Relaxed structures: MgZnCl4

In MgZnCl4, a fraction x of the Cl atoms was replaced by Br. Every composition used one cell of 12 atoms with 8 of these sites, and the atoms and the lattice relaxed.

MgZnCl4 (P-1), relaxed in PBE+D3(BJ) (VASP):
{"group": "P-1", "cell": {"a": 3.584, "b": 6.198, "c": 6.2, "alpha": 80.42, "beta": 90.0, "gamma": 73.21}, "sites": [["Cl", "2i", 0.1174, 0.7649, 0.3756], ["Cl", "2i", 0.3819, 0.2364, 0.1292], ["Mg", "1a", 0, 0, 0], ["Zn", "1f", 0.5, 0, 0.5]]}

MgZnBr3Cl (P-1), relaxed in PBE+D3(BJ) (VASP):
{"group": "P-1", "cell": {"a": 6.549, "b": 7.443, "c": 7.444, "alpha": 60.34, "beta": 89.9, "gamma": 73.85}, "sites": [["Br", "2i", 0.2435, 0.2535, 0.3691], ["Br", "2i", 0.2449, 0.7551, 0.3763], ["Br", "2i", 0.2464, 0.2578, 0.8739], ["Cl", "2i", 0.2137, 0.7654, 0.8679], ["Mg", "1a", 0, 0, 0], ["Mg", "1g", 0, 0.5, 0.5], ["Zn", "1b", 0, 0, 0.5], ["Zn", "1c", 0, 0.5, 0]]}
